Relaxed structures: Ir3Co4Pt

Films of Ir3Co4Pt with (110) faces were cut to different thicknesses. Each has the bulk's composition, and bare surfaces. The in-plane lattice was held at the bulk's, and all atoms relaxed.

The (110) surface of Ir3Co4Pt (P4mm), 3.7 Å film, spin-polarized, relaxed in PBEsol:
16
Lattice="14.216 0 0 0 3.7378 0 0 0 14.8689" pbc="T T F"
Pt 5.389 0 6.442
Co 9.121 0 6.624
Co 12.252 0 6.638
Ir 3.456 1.869 6.574
Ir 7.335 1.869 6.574
Co 10.674 1.869 6.559
Ir 14.068 1.869 6.578
Co 1.678 0 6.651
Co 1.678 1.869 8.218
Co 9.121 1.869 8.245
Co 12.252 1.869 8.231
Ir 3.456 0 8.295
Ir 7.335 0 8.295
Co 10.674 0 8.31
Ir 14.068 0 8.291
Pt 5.389 1.869 8.427

The (110) surface of Ir3Co4Pt (P4mm), 5.6 Å film, spin-polarized, relaxed in r2SCAN:
24
Lattice="13.8053 0 0 0 3.8564 0 0 0 16.7378" pbc="T T F"
Co 11.867 0 6.433
Co 10.398 1.928 6.359
Pt 5.275 0 6.456
Co 8.938 0 6.497
Ir 7.316 1.928 6.509
Ir 13.528 1.928 6.517
Co 1.52 0 6.581
Ir 3.272 1.928 6.551
Ir 3.315 0 8.369
Ir 7.269 0 8.369
Co 10.431 0 8.369
Ir 13.512 0 8.369
Co 1.517 1.928 8.369
Pt 5.306 1.928 8.369
Co 9.005 1.928 8.369
Co 11.79 1.928 8.369
Co 1.52 0 10.156
Co 8.938 0 10.241
Ir 3.272 1.928 10.187
Ir 7.316 1.928 10.229
Ir 13.528 1.928 10.221
Pt 5.275 0 10.282
Co 11.867 0 10.304
Co 10.398 1.928 10.379

The (110) surface of Ir3Co4Pt (P4mm), 5.6 Å film, spin-polarized, relaxed in PBEsol:
24
Lattice="14.216 0 0 0 3.7378 0 0 0 16.7378" pbc="T T F"
Pt 5.376 0 6.431
Ir 7.379 1.869 6.539
Co 1.649 0 6.637
Co 12.272 0 6.625
Ir 3.373 1.869 6.552
Co 10.705 1.869 6.634
Ir 14.085 1.869 6.564
Co 9.133 0 6.654
Ir 3.395 0 8.369
Ir 7.353 0 8.369
Co 10.721 0 8.369
Ir 14.075 0 8.369
Co 1.652 1.869 8.369
Pt 5.375 1.869 8.369
Co 9.112 1.869 8.369
Co 12.292 1.869 8.369
Co 1.649 0 10.101
Co 9.133 0 10.084
Co 12.272 0 10.113
Co 10.705 1.869 10.104
Ir 3.373 1.869 10.186
Ir 7.379 1.869 10.199
Ir 14.085 1.869 10.173
Pt 5.376 0 10.307

The (110) surface of Ir3Co4Pt (P4mm), 7.5 Å film, spin-polarized, relaxed in r2SCAN:
32
Lattice="13.8053 0 0 0 3.8564 0 0 0 18.6066" pbc="T T F"
Co 10.362 1.928 6.319
Pt 5.271 0 6.409
Co 11.89 0 6.374
Co 8.93 0 6.467
Ir 3.242 1.928 6.537
Ir 7.298 1.928 6.489
Ir 13.598 1.928 6.488
Co 1.514 0 6.585
Co 11.797 1.928 8.237
Ir 3.313 0 8.313
Ir 7.275 0 8.323
Co 10.45 0 8.317
Pt 5.288 1.928 8.323
Co 9.002 1.928 8.33
Ir 13.488 0 8.353
Co 1.528 1.928 8.392
Co 1.528 0 10.214
Pt 5.288 0 10.283
Co 9.002 0 10.277
Ir 3.313 1.928 10.293
Ir 7.275 1.928 10.284
Co 10.45 1.928 10.29
Ir 13.488 1.928 10.254
Co 11.797 0 10.37
Co 1.514 1.928 12.022
Ir 3.242 0 12.07
Ir 7.298 0 12.118
Ir 13.598 0 12.118
Co 8.93 1.928 12.14
Pt 5.271 1.928 12.198
Co 11.89 1.928 12.233
Co 10.362 0 12.288

The (110) surface of Ir3Co4Pt (P4mm), 7.5 Å film, spin-polarized, relaxed in PBEsol:
32
Lattice="14.216 0 0 0 3.7378 0 0 0 18.6066" pbc="T T F"
Pt 5.364 0 6.386
Ir 3.345 1.869 6.522
Ir 7.4 1.869 6.515
Co 1.652 0 6.616
Ir 14.106 1.869 6.576
Co 9.155 0 6.707
Co 12.268 0 6.696
Co 10.692 1.869 6.718
Ir 3.392 0 8.348
Ir 7.316 0 8.333
Pt 5.358 1.869 8.318
Co 10.715 0 8.445
Ir 14.115 0 8.367
Co 1.673 1.869 8.361
Co 9.058 1.869 8.394
Co 12.335 1.869 8.36
Co 1.673 0 10.246
Co 9.058 0 10.212
Co 12.335 0 10.246
Co 10.715 1.869 10.161
Ir 14.115 1.869 10.239
Pt 5.358 0 10.289
Ir 3.392 1.869 10.259
Ir 7.316 1.869 10.273
Co 10.692 0 11.889
Co 9.155 1.869 11.9
Co 12.268 1.869 11.91
Ir 14.106 0 12.03
Co 1.652 1.869 11.99
Ir 3.345 0 12.085
Ir 7.4 0 12.092
Pt 5.364 1.869 12.22

The (110) surface of Ir3Co4Pt (P4mm), 9.3 Å film, spin-polarized, relaxed in r2SCAN:
40
Lattice="13.8053 0 0 0 3.8564 0 0 0 20.4755" pbc="T T F"
Co 10.364 1.928 6.258
Pt 5.255 0 6.398
Co 8.914 0 6.394
Co 11.904 0 6.387
Ir 7.285 1.928 6.435
Ir 13.607 1.928 6.443
Co 1.533 0 6.544
Ir 3.252 1.928 6.501
Co 11.808 1.928 8.199
Ir 3.288 0 8.309
Ir 7.287 0 8.285
Co 10.407 0 8.264
Ir 13.537 0 8.33
Co 1.524 1.928 8.343
Pt 5.292 1.928 8.3
Co 8.992 1.928 8.27
Co 1.543 0 10.238
Pt 5.278 0 10.238
Co 8.969 0 10.238
Co 11.814 0 10.238
Ir 3.291 1.928 10.238
Ir 7.286 1.928 10.238
Co 10.436 1.928 10.238
Ir 13.504 1.928 10.238
Ir 13.537 0 12.145
Co 1.524 1.928 12.133
Ir 3.288 0 12.166
Ir 7.287 0 12.191
Co 10.407 0 12.212
Pt 5.292 1.928 12.175
Co 8.992 1.928 12.206
Co 11.808 1.928 12.276
Co 1.533 0 13.932
Ir 3.252 1.928 13.974
Ir 7.285 1.928 14.041
Ir 13.607 1.928 14.033
Pt 5.255 0 14.077
Co 8.914 0 14.082
Co 11.904 0 14.089
Co 10.364 1.928 14.217

The (110) surface of Ir3Co4Pt (P4mm), 9.3 Å film, spin-polarized, relaxed in PBEsol:
40
Lattice="14.216 0 0 0 3.7378 0 0 0 20.4755" pbc="T T F"
Pt 5.381 0 6.368
Ir 3.344 1.869 6.509
Ir 7.436 1.869 6.52
Co 1.62 0 6.601
Ir 14.058 1.869 6.585
Co 9.207 0 6.711
Co 12.236 0 6.72
Co 10.714 1.869 6.748
Ir 3.376 0 8.317
Ir 7.345 0 8.311
Pt 5.36 1.869 8.28
Ir 14.103 0 8.378
Co 1.662 1.869 8.357
Co 9.087 1.869 8.441
Co 12.323 1.869 8.443
Co 10.711 0 8.519
Co 1.684 0 10.238
Pt 5.348 0 10.238
Co 9.019 0 10.238
Co 12.359 0 10.238
Ir 3.37 1.869 10.238
Ir 7.293 1.869 10.238
Co 10.705 1.869 10.238
Ir 14.158 1.869 10.238
Co 10.711 0 11.956
Co 9.087 1.869 12.034
Co 12.323 1.869 12.033
Ir 14.103 0 12.097
Co 1.662 1.869 12.118
Ir 3.376 0 12.159
Ir 7.345 0 12.165
Pt 5.36 1.869 12.195
Co 10.714 1.869 13.728
Co 9.207 0 13.765
Co 12.236 0 13.755
Co 1.62 0 13.875
Ir 14.058 1.869 13.89
Ir 3.344 1.869 13.966
Ir 7.436 1.869 13.956
Pt 5.381 0 14.107
